Relaxed structures: In3Al2AsSb4

In In3Al2AsSb4, every As atom was replaced by N or P. Each began in the structure of In3Al2AsSb4, and the atoms and the lattice relaxed within its symmetry.

In3Al2AsSb4 (C2), relaxed in r2SCAN (VASP):
{"group": "C2", "cell": {"a": 14.021, "b": 6.305, "c": 9.949, "beta": 134.74}, "sites": [["Al", "4c", 0.0974, 0.7146, 0.4088], ["As", "2b", 0, 0.9241, 0.5], ["In", "2a", 0, 0.1994, 0], ["In", "4c", 0.1905, 0.1841, 0.7825], ["Sb", "4c", 0.0929, 0.4639, 0.8841], ["Sb", "4c", 0.206, 0.9506, 0.3196]]}

In3Al2AsSb4 (C2), relaxed in PBEsol (VASP):
{"group": "C2", "cell": {"a": 13.978, "b": 6.281, "c": 9.91, "beta": 134.77}, "sites": [["Al", "4c", 0.0975, 0.7149, 0.4086], ["As", "2b", 0, 0.9255, 0.5], ["In", "2a", 0, 0.1992, 0], ["In", "4c", 0.1906, 0.1841, 0.7829], ["Sb", "4c", 0.0931, 0.4633, 0.8845], ["Sb", "4c", 0.2061, 0.9504, 0.319]]}

In3Al2NSb4 (C2), relaxed in PBEsol (VASP):
{"group": "C2", "cell": {"a": 13.177, "b": 6.03, "c": 9.434, "beta": 134.12}, "sites": [["Al", "4c", 0.0811, 0.7595, 0.4269], ["In", "2a", 0, 0.1926, 0], ["In", "4c", 0.1724, 0.1416, 0.753], ["N", "2b", 0, 0.9192, 0.5], ["Sb", "4c", 0.0926, 0.4691, 0.8713], ["Sb", "4c", 0.2177, 0.9489, 0.3388]]}

In3Al2PSb4 (C2), relaxed in PBEsol (VASP):
{"group": "C2", "cell": {"a": 13.845, "b": 6.236, "c": 9.826, "beta": 134.66}, "sites": [["Al", "4c", 0.0949, 0.7221, 0.4113], ["In", "2a", 0, 0.1987, 0], ["In", "4c", 0.1873, 0.1764, 0.7775], ["P", "2b", 0, 0.9261, 0.5], ["Sb", "4c", 0.0932, 0.4639, 0.8825], ["Sb", "4c", 0.2079, 0.9502, 0.3216]]}
